Relaxed structures: WPd4

The outermost plane of Pd on both faces of a (001) film of WPd4 was replaced by Ni, Ag or Pt. The film has 20 atoms in its cell. They relaxed, at the in-plane lattice that an earlier step gave it.

A (001) film of WPd4, about 8 Å thick, relaxed in PBEsol:
20
Lattice="6.1669 0 0 0 6.1669 0 0 0 18.7321" pbc="T T F"
Pd 1.866 0.722 6.475
Pd 5.445 1.866 6.475
Pd 0.722 4.3 6.475
Pd 4.3 5.445 6.475
W 3.083 3.083 6.768
W 0 0 8.292
Pd 3.707 1.244 8.418
Pd 1.244 2.459 8.418
Pd 4.923 3.707 8.418
Pd 2.459 4.923 8.418
Pd 1.84 0.624 10.314
Pd 5.543 1.84 10.314
Pd 0.624 4.327 10.314
Pd 4.327 5.543 10.314
W 3.083 3.083 10.44
W 0 0 11.964
Pd 3.806 1.217 12.257
Pd 1.217 2.361 12.257
Pd 4.95 3.806 12.257
Pd 2.361 4.95 12.257

A (001) film of WPd4, about 8 Å thick, relaxed in r2SCAN:
20
Lattice="6.1669 0 0 0 6.1669 0 0 0 18.7321" pbc="T T F"
Pd 1.868 0.74 6.415
Pd 5.427 1.868 6.415
Pd 0.74 4.299 6.415
Pd 4.299 5.427 6.415
W 3.083 3.083 6.757
W 0 0 8.283
Pd 3.717 1.238 8.403
Pd 1.238 2.45 8.403
Pd 4.929 3.717 8.403
Pd 2.45 4.929 8.403
Pd 1.845 0.633 10.329
Pd 5.533 1.845 10.329
Pd 0.633 4.322 10.329
Pd 4.322 5.533 10.329
W 3.083 3.083 10.449
W 0 0 11.976
Pd 3.823 1.216 12.317
Pd 1.216 2.343 12.317
Pd 4.951 3.823 12.317
Pd 2.343 4.951 12.317

A (001) film of WPd4, about 8 Å thick, with Ni for the outermost Pd, relaxed in PBEsol:
20
Lattice="6.1669 0 0 0 6.1669 0 0 0 18.7826" pbc="T T F"
Ni 1.817 0.642 6.758
Ni 5.524 1.817 6.758
W 3.083 3.083 6.819
Ni 0.642 4.35 6.758
Ni 4.35 5.524 6.758
W 0 0 8.275
Pd 3.691 1.236 8.413
Pd 1.236 2.476 8.413
Pd 4.931 3.691 8.413
Pd 2.476 4.931 8.413
Pd 1.848 0.608 10.37
Pd 5.559 1.848 10.37
Pd 0.608 4.319 10.37
Pd 4.319 5.559 10.37
W 3.083 3.083 10.508
W 0 0 11.964
Ni 3.726 1.266 12.025
Ni 1.266 2.441 12.025
Ni 4.901 3.726 12.025
Ni 2.441 4.901 12.025

A (001) film of WPd4, about 8 Å thick, with Ni for the outermost Pd, relaxed in r2SCAN:
20
Lattice="6.1669 0 0 0 6.1669 0 0 0 18.7826" pbc="T T F"
Ni 1.818 0.645 6.725
Ni 5.522 1.818 6.725
Ni 0.645 4.349 6.725
Ni 4.349 5.522 6.725
W 3.083 3.083 6.802
W 0 0 8.235
Pd 3.695 1.234 8.4
Pd 1.234 2.472 8.4
Pd 4.933 3.695 8.4
Pd 2.472 4.933 8.4
Pd 1.85 0.611 10.383
Pd 5.556 1.85 10.383
Pd 0.611 4.317 10.383
Pd 4.317 5.556 10.383
W 3.083 3.083 10.548
W 0 0 11.981
Ni 3.728 1.265 12.058
Ni 1.265 2.439 12.058
Ni 4.902 3.728 12.058
Ni 2.439 4.902 12.058

A (001) film of WPd4, about 8 Å thick, with Ag for the outermost Pd, relaxed in PBEsol:
20
Lattice="6.1669 0 0 0 6.1669 0 0 0 18.7826" pbc="T T F"
Ag 1.847 0.639 6.345
Ag 5.527 1.847 6.345
Ag 0.639 4.32 6.345
Ag 4.32 5.527 6.345
W 3.083 3.083 6.821
Pd 3.779 1.229 8.387
Pd 1.229 2.388 8.387
Pd 4.938 3.779 8.387
Pd 2.388 4.938 8.387
W 0 0 8.516
W 3.083 3.083 10.267
Pd 1.855 0.695 10.396
Pd 5.472 1.855 10.396
Pd 0.695 4.312 10.396
Pd 4.312 5.472 10.396
W 0 0 11.962
Ag 3.723 1.236 12.437
Ag 1.236 2.444 12.437
Ag 4.931 3.723 12.437
Ag 2.444 4.931 12.437

A (001) film of WPd4, about 8 Å thick, with Ag for the outermost Pd, relaxed in r2SCAN:
20
Lattice="6.1669 0 0 0 6.1669 0 0 0 18.7826" pbc="T T F"
Ag 1.847 0.641 6.27
Ag 5.526 1.847 6.27
Ag 0.641 4.32 6.27
Ag 4.32 5.526 6.27
W 3.083 3.083 6.806
Pd 3.793 1.222 8.364
Pd 1.222 2.373 8.364
Pd 4.944 3.793 8.364
Pd 2.373 4.944 8.364
W 0 0 8.514
W 3.083 3.083 10.269
Pd 1.861 0.71 10.419
Pd 5.457 1.861 10.419
Pd 0.71 4.306 10.419
Pd 4.306 5.457 10.419
W 0 0 11.977
Ag 3.724 1.237 12.512
Ag 1.237 2.443 12.512
Ag 4.93 3.724 12.512
Ag 2.443 4.93 12.512

A (001) film of WPd4, about 8 Å thick, with Pt for the outermost Pd, relaxed in PBEsol:
20
Lattice="6.1669 0 0 0 6.1669 0 0 0 18.7826" pbc="T T F"
Pt 1.905 0.697 6.505
Pt 5.47 1.905 6.505
Pt 0.697 4.262 6.505
Pt 4.262 5.47 6.505
W 3.083 3.083 6.731
W 0 0 8.164
Pd 3.704 1.266 8.459
Pd 1.266 2.463 8.459
Pd 4.901 3.704 8.459
Pd 2.463 4.901 8.459
Pd 1.818 0.62 10.324
Pd 5.546 1.818 10.324
Pd 0.62 4.349 10.324
Pd 4.349 5.546 10.324
W 3.083 3.083 10.618
W 0 0 12.052
Pt 3.78 1.179 12.277
Pt 1.179 2.386 12.277
Pt 4.988 3.78 12.277
Pt 2.386 4.988 12.277

A (001) film of WPd4, about 8 Å thick, with Pt for the outermost Pd, relaxed in r2SCAN:
20
Lattice="6.1669 0 0 0 6.1669 0 0 0 18.7826" pbc="T T F"
Pt 1.913 0.709 6.451
Pt 5.458 1.913 6.451
Pt 0.709 4.254 6.451
Pt 4.254 5.458 6.451
W 3.083 3.083 6.722
W 0 0 8.097
Pd 3.712 1.261 8.449
Pd 1.261 2.455 8.449
Pd 4.906 3.712 8.449
Pd 2.455 4.906 8.449
Pd 1.822 0.628 10.334
Pd 5.538 1.822 10.334
Pd 0.628 4.345 10.334
Pd 4.345 5.538 10.334
W 3.083 3.083 10.686
W 0 0 12.06
Pt 3.792 1.17 12.332
Pt 1.17 2.374 12.332
Pt 4.997 3.792 12.332
Pt 2.374 4.997 12.332
